Relaxed structures: Nb3MoAs6

Hydrostatic pressure was applied to Nb3MoAs6. The atoms and the lattice relaxed at each pressure.

Nb3MoAs6 (Cm), at 3 GPa, relaxed in r2SCAN:
{"group": "Cm", "cell": {"a": 13.522, "b": 3.312, "c": 9.836, "beta": 123.97}, "sites": [["As", "2a", 0.0903, 0, 0.8056], ["As", "2a", 0.0995, 0.5, 0.1281], ["As", "2a", 0.1313, 0.5, 0.5534], ["As", "2a", 0.3695, 0, 0.4501], ["As", "2a", 0.3979, 0, 0.876], ["As", "2a", 0.4101, 0.5, 0.1862], ["Mo", "2a", 0.2524, 0.5, 0.8732], ["Nb", "2a", 0.1461, 0, 0.3632], ["Nb", "2a", 0.2463, 0, 0.1218], ["Nb", "2a", 0.3565, 0.5, 0.6424]]}

Nb3MoAs6 (Cm), at 3 GPa, relaxed in PBEsol:
{"group": "Cm", "cell": {"a": 13.38, "b": 3.241, "c": 9.76, "beta": 123.83}, "sites": [["As", "2a", 0.0854, 0, 0.8124], ["As", "2a", 0.1024, 0.5, 0.1244], ["As", "2a", 0.1244, 0.5, 0.5498], ["As", "2a", 0.3748, 0, 0.4473], ["As", "2a", 0.4005, 0, 0.8722], ["As", "2a", 0.4138, 0.5, 0.1944], ["Mo", "2a", 0.2485, 0, 0.1264], ["Nb", "2a", 0.1466, 0, 0.3602], ["Nb", "2a", 0.2528, 0.5, 0.8781], ["Nb", "2a", 0.3508, 0.5, 0.6349]]}

Nb3MoAs6 (Cm), at 6 GPa, relaxed in r2SCAN:
{"group": "Cm", "cell": {"a": 13.385, "b": 3.279, "c": 9.772, "beta": 123.94}, "sites": [["As", "2a", 0.0877, 0, 0.8129], ["As", "2a", 0.1021, 0.5, 0.1243], ["As", "2a", 0.1252, 0.5, 0.548], ["As", "2a", 0.3739, 0, 0.4488], ["As", "2a", 0.4008, 0, 0.8722], ["As", "2a", 0.4117, 0.5, 0.1941], ["Mo", "2a", 0.2481, 0, 0.1267], ["Nb", "2a", 0.1453, 0, 0.3592], ["Nb", "2a", 0.2531, 0.5, 0.8781], ["Nb", "2a", 0.3521, 0.5, 0.6358]]}

Nb3MoAs6 (Cm), at 6 GPa, relaxed in PBEsol:
{"group": "Cm", "cell": {"a": 13.278, "b": 3.214, "c": 9.696, "beta": 123.77}, "sites": [["As", "2a", 0.084, 0, 0.8115], ["As", "2a", 0.1022, 0.5, 0.1243], ["As", "2a", 0.1216, 0.5, 0.5492], ["As", "2a", 0.3776, 0, 0.4481], ["As", "2a", 0.4009, 0, 0.8726], ["As", "2a", 0.4151, 0.5, 0.1947], ["Mo", "2a", 0.2489, 0, 0.1263], ["Nb", "2a", 0.1476, 0, 0.3611], ["Nb", "2a", 0.2524, 0.5, 0.8781], ["Nb", "2a", 0.3497, 0.5, 0.6343]]}

Nb3MoAs6 (Cm), at 9 GPa, relaxed in r2SCAN:
{"group": "Cm", "cell": {"a": 13.279, "b": 3.25, "c": 9.713, "beta": 123.89}, "sites": [["As", "2a", 0.0862, 0, 0.812], ["As", "2a", 0.1019, 0.5, 0.1243], ["As", "2a", 0.1218, 0.5, 0.5471], ["As", "2a", 0.3773, 0, 0.4499], ["As", "2a", 0.4012, 0, 0.8726], ["As", "2a", 0.4131, 0.5, 0.1941], ["Mo", "2a", 0.2485, 0, 0.1267], ["Nb", "2a", 0.1465, 0, 0.3603], ["Nb", "2a", 0.2528, 0.5, 0.878], ["Nb", "2a", 0.3509, 0.5, 0.6351]]}

Nb3MoAs6 (Cm), at 9 GPa, relaxed in PBEsol:
{"group": "Cm", "cell": {"a": 13.191, "b": 3.19, "c": 9.637, "beta": 123.69}, "sites": [["As", "2a", 0.0829, 0, 0.8108], ["As", "2a", 0.1019, 0.5, 0.1241], ["As", "2a", 0.1196, 0.5, 0.5489], ["As", "2a", 0.3795, 0, 0.4485], ["As", "2a", 0.4013, 0, 0.873], ["As", "2a", 0.4162, 0.5, 0.1949], ["Mo", "2a", 0.2491, 0, 0.1262], ["Nb", "2a", 0.1483, 0, 0.3618], ["Nb", "2a", 0.2523, 0.5, 0.878], ["Nb", "2a", 0.349, 0.5, 0.6338]]}

Nb3MoAs6 (Cm), at 12 GPa, relaxed in r2SCAN:
{"group": "Cm", "cell": {"a": 13.192, "b": 3.225, "c": 9.656, "beta": 123.82}, "sites": [["As", "2a", 0.0849, 0, 0.8113], ["As", "2a", 0.1017, 0.5, 0.1242], ["As", "2a", 0.1195, 0.5, 0.5467], ["As", "2a", 0.3796, 0, 0.4504], ["As", "2a", 0.4015, 0, 0.873], ["As", "2a", 0.4142, 0.5, 0.1942], ["Mo", "2a", 0.2487, 0, 0.1266], ["Nb", "2a", 0.1473, 0, 0.3611], ["Nb", "2a", 0.2526, 0.5, 0.878], ["Nb", "2a", 0.35, 0.5, 0.6346]]}

Nb3MoAs6 (Cm), at 12 GPa, relaxed in PBEsol:
{"group": "Cm", "cell": {"a": 13.115, "b": 3.168, "c": 9.582, "beta": 123.61}, "sites": [["As", "2a", 0.082, 0, 0.8102], ["As", "2a", 0.1017, 0.5, 0.1239], ["As", "2a", 0.1181, 0.5, 0.5488], ["As", "2a", 0.3809, 0, 0.4487], ["As", "2a", 0.4017, 0, 0.8735], ["As", "2a", 0.4171, 0.5, 0.195], ["Mo", "2a", 0.2493, 0, 0.1262], ["Nb", "2a", 0.1489, 0, 0.3623], ["Nb", "2a", 0.2521, 0.5, 0.878], ["Nb", "2a", 0.3483, 0.5, 0.6334]]}
